Crystal record: Ru7Co (R-3m)

This crystal was built from Fe7Co (R-3m) by replacing Fe by Ru.

Method
PBEsol: plane-wave DFT (our DFT code), gave the structure
SevenNet-0: machine-learned potential, relaxed for itself

Computing times, on virtual CPUs of a shared AMD EPYC server
Method | k-points | One run
PBEsol (our DFT code) | 11×11×11 | 2.3 min on 1 CPU
r2SCAN (VASP) | 11×11×11 | not given
SevenNet-0 | n/a | under 1 s on 1 CPU
PBEsol+DMFT (w2dynamics) | 10×10×10 | not given
One run is the wall time to compute the 8-atom cell from scratch, at fixed geometry with those k-points, plus any analysis of its bands, orbitals and charges, which differs between methods. DMFT's k-points and times are for primitive cells, which can have fewer atoms, and one run covers its bands and all the iterations of its loop.

A machine-learned potential finds that this structure, once disturbed, distorts and gains at least 358 meV per atom. The density of states is a broadened average over interpolated bands, and can be 20% or more from the value at the Fermi level itself. Bulk Ru7Co was computed with parallel spins. At its relaxed geometry under PBEsol, the lower of two antiparallel starts ends within 15 meV per magnetic atom, so the true order is left open.

Properties
Formation energy (eV/atom): PBEsol gives 0.439, SevenNet-0 gives 0.083
Spin moment per atom (μB): PBEsol gives 0.21
Volume per atom (Å³): PBEsol gives 13.39, SevenNet-0 gives 13.46
Density of states at E_F (states/eV per atom): PBEsol gives 1.41

It has no band gap in PBEsol, and the states at the Fermi level are mainly Ru d. r2SCAN in the program VASP disagrees on the spin moment per atom, giving 0.55 μB. The hybrid HSE06 in our DFT code has no result, as its electronic state failed the program's own checks. Dynamical mean-field theory (PBEsol+DMFT in w2dynamics; U = 7.3 eV and J = 0.88 eV on Co d; U = 4.7 eV and J = 0.62 eV on Ru d) describes the paramagnet at 600 K. Such results depend on U and J. The paramagnet is a Fermi liquid. It has a mass enhancement of 1.6 and unscreened d moments of up to 0.9 μB.

Stability
At 0 K, PBEsol finds it unstable, with imaginary vibration at the zone centre (down to 43i cm⁻¹). In PBEsol it is unstable against its elements.

Structure
The crystal is trigonal (R-3m). Its primitive cell in JSON:
{"lattice_angstrom": [[4.2068, 0.0, 0.0], [-2.1034, -3.6432, 0.0], [0.0, 2.4288, -6.9901]], "species": ["Ru", "Ru", "Ru", "Ru", "Ru", "Ru", "Ru", "Co"], "fractional": [[0.0, 0.0, 0.0], [0.8685, 0.7369, 0.6054], [0.1315, 0.2631, 0.3946], [0.7341, 0.4683, 0.2024], [0.2659, 0.5317, 0.7976], [0.6084, 0.2168, 0.8252], [0.3916, 0.7832, 0.1748], [0.5, 0.0, 0.5]]}